Relaxed structures: LaCrS3

In LaCrS3, one S atom in 24 (next to 2 Cr) was replaced by P or Sb. All runs used one cell of 40 atoms, in which the atoms and the lattice relaxed.

LaCrS3 (Pnma), spin-polarized, relaxed in r2SCAN:
{"group": "Pnma", "cell": {"a": 7.904, "b": 3.823, "c": 13.189}, "sites": [["Cr", "4c", 0.1597, 0.25, 0.4473], ["La", "4c", 0.0862, 0.75, 0.1714], ["S", "4c", 0.0132, 0.25, 0.605], ["S", "4c", 0.1645, 0.25, 0.0054], ["S", "4c", 0.1974, 0.75, 0.7879]]}

P substituting for S (next to 2 Cr) in LaCrS3 (Pnma), 1 in 24, spin-polarized, relaxed in r2SCAN:
40
Lattice="0 -7.6429 0 7.887 0 -0.0016 -0.0027 3.8214 13.2282" pbc="T T T"
S 6.605 -2.866 0.073
P 6.47 -6.687 0.163
Cr 2.683 -6.687 0.681
Cr 2.678 -2.866 0.688
S 4.037 -4.764 1.369
S 4.037 -0.968 1.369
La 7.21 -4.765 2.295
La 7.21 -0.967 2.295
S 1.569 -6.687 2.8
S 1.576 -2.866 2.803
S 5.483 -2.866 3.822
S 5.49 0.955 3.814
La 3.261 -4.779 4.346
La 3.261 -0.953 4.346
S 0.106 -4.777 5.23
S 0.106 -0.955 5.23
Cr 6.622 -2.866 5.917
Cr 6.625 0.955 5.918
S 2.647 -2.866 6.542
S 2.649 0.955 6.55
S 5.239 -4.779 6.688
S 5.239 -0.953 6.688
Cr 1.262 -4.778 7.31
Cr 1.262 -0.955 7.31
S 7.779 -2.866 7.994
S 7.783 0.955 8.002
La 4.63 -2.866 8.874
La 4.626 0.955 8.894
S 2.391 -4.771 9.411
S 2.391 -0.961 9.411
S 6.344 -0.951 10.415
S 6.344 2.862 10.415
La 0.675 -2.866 10.905
La 0.703 0.955 10.967
S 3.873 -2.866 11.837
S 3.806 0.955 11.83
Cr 5.245 -0.972 12.528
Cr 5.245 2.882 12.528
S 1.262 -1.006 13.136
S 1.262 2.917 13.136

P substituting for S (next to 2 Cr) in LaCrS3 (Pnma), 1 in 24, spin-polarized, relaxed in PBEsol:
40
Lattice="0 -7.5395 0 7.728 0 0.006 0.0101 3.7697 12.9797" pbc="T T T"
P 6.361 -6.597 0.13
S 6.481 -2.827 0.063
Cr 2.62 -6.597 0.677
Cr 2.608 -2.827 0.682
S 3.954 -4.697 1.335
S 3.954 -0.958 1.335
La 7.052 -4.7 2.256
La 7.052 -0.955 2.256
S 1.516 -6.597 2.763
S 1.525 -2.827 2.771
S 5.355 -2.827 3.739
S 5.361 0.942 3.722
La 3.178 -4.715 4.268
La 3.178 -0.94 4.268
S 0.104 -4.711 5.138
S 0.104 -0.943 5.138
Cr 6.475 -2.827 5.807
Cr 6.48 0.942 5.803
S 2.603 -2.827 6.44
S 2.603 0.942 6.446
S 5.13 -4.716 6.548
S 5.13 -0.939 6.548
Cr 1.257 -4.712 7.185
Cr 1.257 -0.943 7.185
S 7.631 -2.827 7.851
S 7.633 0.942 7.853
La 4.558 -2.827 8.707
La 4.547 0.942 8.725
S 2.366 -4.701 9.26
S 2.366 -0.954 9.26
S 6.24 -0.929 10.204
S 6.24 2.813 10.204
La 0.659 -2.827 10.727
La 0.72 0.942 10.76
S 3.829 -2.827 11.63
S 3.758 0.942 11.619
Cr 5.185 -0.971 12.294
Cr 5.185 2.856 12.294
S 1.254 -0.985 12.911
S 1.254 2.87 12.911

P substituting for S (next to 2 Cr) in LaCrS3 (Pnma), 1 in 24, spin-polarized, relaxed in r2SCAN+rVV10:
40
Lattice="0 -7.6184 0 7.8388 0 -0.0013 -0.0022 3.8092 13.187" pbc="T T T"
S 6.566 -2.857 0.067
P 6.436 -6.666 0.153
Cr 2.668 -6.666 0.685
Cr 2.662 -2.857 0.691
S 4.021 -4.749 1.371
S 4.021 -0.965 1.371
La 7.156 -4.749 2.286
La 7.156 -0.965 2.286
S 1.551 -6.666 2.795
S 1.558 -2.857 2.798
S 5.442 -2.857 3.807
S 5.449 0.952 3.798
La 3.23 -4.764 4.335
La 3.23 -0.95 4.335
S 0.114 -4.761 5.208
S 0.114 -0.952 5.208
Cr 6.582 -2.857 5.894
Cr 6.585 0.952 5.894
S 2.633 -2.857 6.529
S 2.634 0.952 6.536
S 5.205 -4.764 6.661
S 5.205 -0.95 6.661
Cr 1.254 -4.762 7.293
Cr 1.254 -0.952 7.293
S 7.724 -2.857 7.976
S 7.728 0.952 7.983
La 4.612 -2.857 8.845
La 4.608 0.952 8.864
S 2.384 -4.756 9.386
S 2.384 -0.958 9.386
S 6.313 -0.948 10.378
S 6.313 2.852 10.378
La 0.681 -2.857 10.876
La 0.708 0.952 10.933
S 3.842 -2.857 11.795
S 3.776 0.952 11.788
Cr 5.213 -0.967 12.483
Cr 5.213 2.872 12.483
S 1.254 -1.002 13.103
S 1.254 2.906 13.103

Sb substituting for S (next to 2 Cr) in LaCrS3 (Pnma), 1 in 24, spin-polarized, relaxed in r2SCAN:
40
Lattice="0 -7.7225 0 7.8498 0 -0.0216 -0.0364 3.8613 13.3564" pbc="T T T"
Sb 6.647 -6.757 0.02
S 6.542 -2.896 0.06
Cr 2.678 -6.757 0.703
Cr 2.635 -2.896 0.71
S 4.033 -4.823 1.364
S 4.033 -0.969 1.364
La 7.15 -4.776 2.404
La 7.15 -1.015 2.404
S 1.555 -6.757 2.84
S 1.562 -2.896 2.844
S 5.41 -2.896 3.88
S 5.447 0.965 3.87
La 3.219 -4.835 4.395
La 3.219 -0.957 4.395
S 0.097 -4.826 5.303
S 0.097 -0.966 5.303
Cr 6.572 -2.896 5.963
Cr 6.579 0.965 5.974
S 2.631 -2.896 6.602
S 2.627 0.965 6.604
S 5.204 -4.826 6.737
S 5.204 -0.965 6.737
Cr 1.255 -4.831 7.375
Cr 1.255 -0.961 7.375
S 7.728 -2.896 8.032
S 7.748 0.965 8.055
La 4.626 -2.896 8.947
La 4.619 0.965 8.948
S 2.395 -4.842 9.466
S 2.395 -0.95 9.466
S 6.279 -0.94 10.487
S 6.279 2.87 10.487
La 0.772 -2.896 10.861
La 0.632 0.965 11.095
S 3.605 0.965 11.896
S 3.861 -2.896 11.985
Cr 5.083 -0.824 12.587
Cr 5.083 2.754 12.587
S 1.182 -1.067 13.287
S 1.182 2.998 13.287

Sb substituting for S (next to 2 Cr) in LaCrS3 (Pnma), 1 in 24, spin-polarized, relaxed in PBEsol:
40
Lattice="0 -7.5997 0 7.7073 0 -0.0085 -0.0142 3.7998 13.1068" pbc="T T T"
Sb 6.504 -6.65 0.051
S 6.426 -2.85 0.062
Cr 2.613 -6.65 0.691
Cr 2.562 -2.85 0.703
S 3.944 -4.734 1.331
S 3.944 -0.966 1.331
La 7.023 -4.694 2.38
La 7.023 -1.006 2.38
S 1.509 -6.65 2.794
S 1.528 -2.85 2.815
S 5.297 -2.85 3.805
S 5.343 0.95 3.782
La 3.154 -4.76 4.321
La 3.154 -0.94 4.321
S 0.105 -4.75 5.212
S 0.105 -0.95 5.212
Cr 6.45 -2.85 5.858
Cr 6.456 0.95 5.866
S 2.601 -2.85 6.5
S 2.599 0.95 6.505
S 5.116 -4.751 6.603
S 5.116 -0.949 6.603
Cr 1.262 -4.752 7.248
Cr 1.262 -0.948 7.248
S 7.606 -2.85 7.889
S 7.624 0.95 7.914
La 4.566 -2.85 8.781
La 4.574 0.95 8.788
S 2.388 -4.775 9.31
S 2.388 -0.925 9.31
S 6.207 -0.937 10.293
S 6.207 2.837 10.293
La 0.782 -2.85 10.671
La 0.656 0.95 10.881
S 3.574 0.95 11.69
S 3.805 -2.85 11.756
Cr 5.021 -0.808 12.342
Cr 5.021 2.708 12.342
S 1.175 -1.037 13.043
S 1.175 2.937 13.043

Sb substituting for S (next to 2 Cr) in LaCrS3 (Pnma), 1 in 24, spin-polarized, relaxed in r2SCAN+rVV10:
40
Lattice="0 -7.6929 0 7.8081 0 -0.0201 -0.0338 3.8465 13.3106" pbc="T T T"
Sb 6.608 -6.731 0.026
S 6.51 -2.885 0.057
Cr 2.665 -6.731 0.705
Cr 2.619 -2.885 0.711
S 4.017 -4.804 1.364
S 4.017 -0.966 1.364
La 7.107 -4.757 2.398
La 7.107 -1.012 2.398
S 1.539 -6.731 2.832
S 1.548 -2.885 2.838
S 5.376 -2.885 3.864
S 5.413 0.962 3.852
La 3.196 -4.816 4.382
La 3.196 -0.953 4.382
S 0.105 -4.807 5.28
S 0.105 -0.963 5.28
Cr 6.539 -2.885 5.94
Cr 6.545 0.962 5.95
S 2.618 -2.885 6.586
S 2.615 0.962 6.588
S 5.177 -4.808 6.709
S 5.177 -0.962 6.709
Cr 1.25 -4.812 7.355
Cr 1.25 -0.958 7.355
S 7.681 -2.885 8.011
S 7.701 0.962 8.035
La 4.608 -2.885 8.915
La 4.603 0.962 8.915
S 2.39 -4.826 9.439
S 2.39 -0.944 9.439
S 6.255 -0.94 10.45
S 6.255 2.863 10.45
La 0.774 -2.885 10.828
La 0.635 0.962 11.049
S 3.837 -2.885 11.937
S 3.587 0.962 11.853
Cr 5.059 -0.82 12.539
Cr 5.059 2.743 12.539
S 1.177 -1.063 13.244
S 1.177 2.987 13.244
